Monoclinic NbMo2S3Se3 from first principles

The starting structure is that of MoS2 (R3m), with 1/2 of the S replaced by Se and 1/3 of the Mo replaced by Nb in one ordered arrangement.

How was it computed?
PBE+D3(BJ): plane-wave DFT (GPAW), gave the structure

Computing times, on virtual CPUs of a shared server
Method | k-points | One run
PBE+D3(BJ) (GPAW) | 10×10×10 | 26 min on 8 CPUs
One run is the wall time to compute the 9-atom cell from scratch, at fixed geometry with those k-points, plus any analysis of its bands, orbitals and charges, which differs between methods.

The density of states is a broadened average over interpolated bands, and can be 20% or more from the value at the Fermi level itself. The formation energy's elemental references include the S8 molecule.

Where are the atoms?
data_NbMo2S3Se3
_symmetry_space_group_name_H-M 'Cm'
_symmetry_Int_Tables_number 8
_cell_length_a 12.156
_cell_length_b 3.276
_cell_length_c 9.818
_cell_angle_alpha 90
_cell_angle_beta 120.92
_cell_angle_gamma 90
loop_
_atom_site_label
_atom_site_fract_x
_atom_site_fract_y
_atom_site_fract_z
S1 0.2243 0 0.1981
S2 0.6638 0 0.5734
S3 0.5612 0 0.8733
Se1 0.9859 0 0.2497
Se2 0.9093 0 0.5259
Se3 0.3165 0 0.9149
Nb1 0.3347 0 0.6642
Mo1 0.0008 0 0.0034
Mo2 0.6676 0 0.331

What does the calculation predict?
Method | Formation energy (eV/atom) | Volume per atom (Å³) | Density of states at E_F (states/eV per atom)
PBE+D3(BJ) | −0.911 | 18.64 | 0.37

It has no band gap in PBE+D3(BJ), and the states at the Fermi level are mainly Mo d and Nb d.